Relaxed structures: GaAl2BN4

Films of GaAl2BN4 with (100) faces were cut to different thicknesses. Each has the bulk's composition, and bare surfaces. The in-plane lattice was held at the bulk's, and all atoms relaxed.

GaAl2BN4 (I-4), relaxed in r2SCAN+D3(BJ)-ATM:
{"group": "I-4", "cell": {"a": 4.221, "c": 8.362}, "sites": [["Al", "2a", 0, 0, 0], ["Al", "2c", 0, 0.5, 0.25], ["B", "2b", 0, 0, 0.5], ["Ga", "2d", 0, 0.5, 0.75], ["N", "8g", 0.2156, 0.7716, 0.3882]]}

The (100) surface of GaAl2BN4 (I-4), 4.2 Å film, relaxed in r2SCAN:
16
Lattice="4.2293 0 0 0 8.3789 0 0 0 17.0347" pbc="T T F"
N 2.15 5.315 7.066
Ga 3.964 6.145 7.109
N 3.823 8.078 7.534
Al 2.038 3.46 7.61
N 2.075 1.459 7.938
N 0.128 3.352 7.869
B 2.497 0.023 8.1
Al 0.16 1.494 8.058
B 3.847 4.213 8.935
Al 1.955 5.683 8.977
N 0.04 5.648 9.097
N 1.987 7.542 9.166
Al 0.077 7.65 9.425
N 2.521 3.888 9.501
Ga 2.38 1.955 9.926
N 4.194 1.126 9.969

The (100) surface of GaAl2BN4 (I-4), 4.2 Å film, relaxed in PBEsol:
16
Lattice="4.2325 0 0 0 8.373 0 0 0 17.0347" pbc="T T F"
N 2.149 5.319 7.067
Ga 3.99 6.128 7.111
N 3.826 8.066 7.525
Al 2.048 3.459 7.606
N 2.079 1.458 7.92
N 0.128 3.36 7.863
Al 0.152 1.494 8.049
B 2.498 0.022 8.091
B 3.851 4.209 8.944
Al 1.964 5.68 8.986
N 0.038 5.644 9.115
N 1.988 7.547 9.172
Al 0.068 7.646 9.429
N 2.523 3.879 9.51
Ga 2.358 1.942 9.923
N 4.2 1.132 9.968

The (100) surface of GaAl2BN4 (I-4), 4.2 Å film, relaxed in r2SCAN+D3(BJ)-ATM:
16
Lattice="4.2208 0 0 0 8.3616 0 0 0 17.0347" pbc="T T F"
N 2.142 5.31 7.07
Ga 3.972 6.125 7.11
N 3.818 8.058 7.531
Al 2.035 3.454 7.609
N 2.071 1.456 7.931
N 0.123 3.349 7.864
B 2.493 0.022 8.096
Al 0.155 1.492 8.052
B 3.839 4.203 8.939
Al 1.956 5.672 8.982
N 0.039 5.637 9.103
N 1.987 7.53 9.171
Al 0.075 7.635 9.426
N 2.513 3.878 9.503
Ga 2.359 1.945 9.925
N 4.189 1.129 9.965

The (100) surface of GaAl2BN4 (I-4), 6.3 Å film, relaxed in r2SCAN:
24
Lattice="4.2293 0 0 0 8.3789 0 0 0 19.151" pbc="T T F"
N 1.526 1.096 6.649
N 2.836 7.256 6.734
Ga 0.108 6.314 7.273
B 2.192 0.027 7.451
Al 0.143 1.851 7.454
Al 1.834 4.481 7.577
N 3.134 0.959 8.444
N 1.174 7.43 8.46
N 0.847 3.236 8.563
N 3.261 5.063 8.65
Ga 2.115 2.128 9.575
B 0 4.147 9.575
Al 2.115 6.325 9.575
Al 0 8.331 9.575
N 0.968 5.063 10.501
N 3.383 3.236 10.588
N 1.095 0.959 10.707
N 3.055 7.43 10.691
Al 2.396 4.481 11.574
B 2.037 0.027 11.7
Al 4.086 1.851 11.697
Ga 4.121 6.314 11.878
N 1.394 7.256 12.417
N 2.703 1.096 12.502

The (100) surface of GaAl2BN4 (I-4), 6.3 Å film, relaxed in PBEsol:
24
Lattice="4.2325 0 0 0 8.373 0 0 0 19.151" pbc="T T F"
N 1.55 1.116 6.655
N 2.797 7.214 6.737
Ga 0.091 6.322 7.289
Al 0.124 1.858 7.431
B 2.179 0.015 7.469
Al 1.856 4.468 7.567
N 3.126 0.944 8.437
N 1.176 7.445 8.453
N 0.843 3.237 8.57
N 3.28 5.061 8.656
Ga 2.116 2.123 9.575
B 0 4.144 9.575
Al 2.116 6.326 9.575
Al 0 8.337 9.575
N 0.953 5.061 10.495
N 3.389 3.237 10.581
N 1.106 0.944 10.714
N 3.056 7.445 10.698
Al 2.376 4.468 11.584
B 2.053 0.015 11.682
Al 4.108 1.858 11.72
Ga 4.141 6.322 11.862
N 1.436 7.214 12.413
N 2.682 1.116 12.496

The (100) surface of GaAl2BN4 (I-4), 6.3 Å film, relaxed in r2SCAN+D3(BJ)-ATM:
24
Lattice="4.2208 0 0 0 8.3616 0 0 0 19.151" pbc="T T F"
N 1.531 1.105 6.65
N 2.823 7.238 6.735
Ga 0.108 6.299 7.273
B 2.19 0.032 7.454
Al 0.139 1.849 7.451
Al 1.832 4.466 7.575
N 3.129 0.954 8.446
N 1.172 7.414 8.459
N 0.845 3.229 8.565
N 3.255 5.052 8.65
Ga 2.11 2.122 9.575
B 0 4.137 9.575
Al 2.11 6.31 9.575
Al 0 8.313 9.575
N 0.966 5.052 10.501
N 3.376 3.229 10.586
N 1.092 0.954 10.705
N 3.049 7.414 10.692
Al 2.388 4.466 11.576
B 2.03 0.032 11.697
Al 4.081 1.849 11.7
Ga 4.113 6.299 11.878
N 1.398 7.238 12.416
N 2.69 1.105 12.501

The (100) surface of GaAl2BN4 (I-4), 8.5 Å film, relaxed in r2SCAN:
32
Lattice="4.2293 0 0 0 8.3789 0 0 0 21.2672" pbc="T T F"
N 1.609 1.138 6.691
N 2.785 7.234 6.722
Ga 0.112 6.367 7.283
Al 0.122 1.814 7.416
B 2.204 0.01 7.508
Al 1.805 4.482 7.569
N 3.183 0.895 8.485
N 0.805 3.225 8.53
N 1.186 7.474 8.5
N 3.252 5.095 8.595
Ga 2.103 2.076 9.516
B 4.157 4.17 9.524
Al 2.141 6.321 9.573
Al 0.048 8.357 9.677
N 0.937 5.134 10.427
N 3.281 3.24 10.49
N 1.178 0.944 10.84
N 3.063 7.43 10.777
Al 2.067 4.168 11.59
Al 4.203 2.131 11.695
B 2.187 8.359 11.743
Ga 0.012 6.266 11.751
N 3.092 0.906 12.672
N 1.31 7.414 12.737
N 0.928 3.284 12.767
N 3.161 5.085 12.783
Al 0.309 0.293 13.698
B 4.14 4.199 13.759
Al 1.993 6.003 13.851
Ga 2.003 2.178 13.984
N 3.559 3.045 14.545
N 0.505 5.327 14.576

The (100) surface of GaAl2BN4 (I-4), 8.5 Å film, relaxed in PBEsol:
32
Lattice="4.2325 0 0 0 8.373 0 0 0 21.2672" pbc="T T F"
N 1.621 1.151 6.696
N 2.745 7.197 6.722
Ga 0.089 6.386 7.302
Al 0.102 1.817 7.399
B 2.189 0.002 7.518
Al 1.832 4.469 7.554
N 3.175 0.875 8.481
N 0.802 3.228 8.533
N 1.18 7.488 8.498
N 3.276 5.091 8.593
Ga 2.099 2.071 9.508
B 4.173 4.167 9.52
Al 2.144 6.32 9.564
Al 0.041 8.356 9.693
N 0.933 5.128 10.414
N 3.292 3.237 10.476
N 3.057 7.424 10.791
N 1.184 0.942 10.853
Al 2.075 4.17 11.574
Al 4.205 2.134 11.703
B 2.176 8.353 11.747
Ga 0.017 6.258 11.76
N 3.073 0.905 12.674
N 1.315 7.415 12.734
N 0.936 3.302 12.769
N 3.174 5.062 12.786
Al 0.284 0.282 13.713
B 4.16 4.188 13.749
Al 2.014 6.003 13.868
Ga 2.028 2.2 13.966
N 3.604 3.01 14.545
N 0.495 5.338 14.571

The (100) surface of GaAl2BN4 (I-4), 8.5 Å film, relaxed in r2SCAN+D3(BJ)-ATM:
32
Lattice="4.2208 0 0 0 8.3616 0 0 0 21.2672" pbc="T T F"
N 1.611 1.143 6.694
N 2.777 7.22 6.724
Ga 0.113 6.352 7.284
Al 0.119 1.812 7.417
B 2.202 0.013 7.513
Al 1.803 4.468 7.569
N 3.178 0.892 8.488
N 0.803 3.217 8.534
N 1.184 7.46 8.501
N 3.246 5.084 8.596
Ga 2.098 2.071 9.518
B 4.15 4.161 9.526
Al 2.138 6.307 9.572
Al 0.048 8.339 9.679
N 0.935 5.122 10.426
N 3.274 3.233 10.491
N 1.176 0.941 10.841
N 3.057 7.414 10.777
Al 2.062 4.159 11.588
Al 4.194 2.126 11.695
Ga 0.012 6.252 11.749
B 2.181 8.341 11.742
N 3.085 0.903 12.672
N 1.308 7.397 12.733
N 0.926 3.279 12.766
N 3.154 5.072 12.779
Al 0.307 0.287 13.699
B 4.13 4.194 13.754
Al 1.991 5.992 13.85
Ga 1.997 2.172 13.983
N 3.555 3.039 14.543
N 0.499 5.324 14.574

The (100) surface of GaAl2BN4 (I-4), 10.6 Å film, relaxed in r2SCAN:
40
Lattice="4.2293 0 0 0 8.3789 0 0 0 23.3835" pbc="T T F"
N 1.592 1.128 6.68
N 2.782 7.232 6.733
Ga 0.107 6.358 7.285
Al 0.128 1.821 7.425
B 2.195 0.016 7.503
Al 1.815 4.476 7.57
N 3.17 0.913 8.477
N 0.811 3.227 8.541
N 1.171 7.465 8.498
N 3.262 5.089 8.606
Ga 2.118 2.107 9.527
B 4.173 4.162 9.545
Al 2.132 6.31 9.564
Al 0.025 8.358 9.662
N 3.295 3.264 10.53
N 0.967 5.102 10.454
N 1.166 0.965 10.793
N 3.032 7.422 10.755
B 2.115 0.015 11.692
Al 0 2.115 11.692
Al 2.115 4.192 11.692
Ga 0 6.238 11.692
N 3.064 0.965 12.59
N 1.197 7.422 12.628
N 0.934 3.264 12.853
N 3.262 5.102 12.93
Al 4.204 8.358 13.721
B 0.056 4.162 13.838
Al 2.098 6.31 13.819
Ga 2.112 2.107 13.856
N 3.419 3.227 14.843
N 0.968 5.089 14.777
N 1.059 0.913 14.906
N 3.058 7.465 14.885
Al 2.414 4.476 15.814
B 2.034 0.016 15.881
Al 4.101 1.821 15.958
Ga 4.123 6.358 16.099
N 2.638 1.128 16.704
N 1.448 7.232 16.651

The (100) surface of GaAl2BN4 (I-4), 10.6 Å film, relaxed in PBEsol:
40
Lattice="4.2325 0 0 0 8.373 0 0 0 23.3835" pbc="T T F"
N 1.607 1.141 6.685
N 2.737 7.192 6.729
Ga 0.082 6.378 7.301
Al 0.107 1.824 7.405
B 2.179 0.004 7.516
Al 1.845 4.46 7.553
N 3.163 0.893 8.472
N 0.806 3.231 8.542
N 1.165 7.479 8.495
N 3.287 5.087 8.605
Ga 2.116 2.104 9.517
B 4.187 4.161 9.542
Al 2.133 6.307 9.556
Al 0.021 8.358 9.675
N 0.964 5.093 10.445
N 3.301 3.266 10.518
N 1.174 0.965 10.8
N 3.026 7.418 10.764
B 2.116 0.014 11.692
Al 0 2.119 11.692
Al 2.116 4.188 11.692
Ga 0 6.229 11.692
N 3.058 0.965 12.583
N 1.206 7.418 12.619
N 0.931 3.266 12.865
N 3.269 5.093 12.939
Al 4.212 8.358 13.708
B 0.045 4.161 13.841
Al 2.1 6.307 13.828
Ga 2.117 2.104 13.866
N 3.426 3.231 14.841
N 0.945 5.087 14.779
N 1.07 0.893 14.911
N 3.067 7.479 14.889
Al 2.387 4.46 15.831
B 2.053 0.004 15.867
Al 4.125 1.824 15.978
Ga 4.15 6.378 16.083
N 2.625 1.141 16.699
N 1.496 7.192 16.655

The (100) surface of GaAl2BN4 (I-4), 10.6 Å film, relaxed in r2SCAN+D3(BJ)-ATM:
40
Lattice="4.2208 0 0 0 8.3616 0 0 0 23.3835" pbc="T T F"
N 1.595 1.135 6.685
N 2.772 7.218 6.735
Ga 0.108 6.345 7.288
Al 0.124 1.819 7.428
B 2.192 0.019 7.51
Al 1.815 4.46 7.571
N 3.165 0.909 8.484
N 0.809 3.219 8.547
N 1.169 7.451 8.501
N 3.256 5.079 8.608
Ga 2.113 2.102 9.531
B 4.166 4.154 9.548
Al 2.127 6.296 9.566
Al 0.026 8.34 9.667
N 3.288 3.258 10.532
N 0.965 5.091 10.455
N 1.163 0.962 10.795
N 3.025 7.406 10.757
B 2.11 0.014 11.692
Al 0 2.11 11.692
Al 2.11 4.184 11.692
Ga 0 6.224 11.692
N 3.058 0.962 12.588
N 1.196 7.406 12.627
N 0.932 3.258 12.851
N 3.256 5.091 12.928
Al 4.195 8.34 13.717
B 0.055 4.154 13.835
Al 2.093 6.296 13.818
Ga 2.108 2.102 13.852
N 3.412 3.219 14.837
N 0.965 5.079 14.775
N 1.056 0.909 14.9
N 3.052 7.451 14.882
Al 2.406 4.46 15.813
B 2.028 0.019 15.873
Al 4.096 1.819 15.956
Ga 4.113 6.345 16.096
N 1.448 7.218 16.648
N 2.626 1.135 16.699
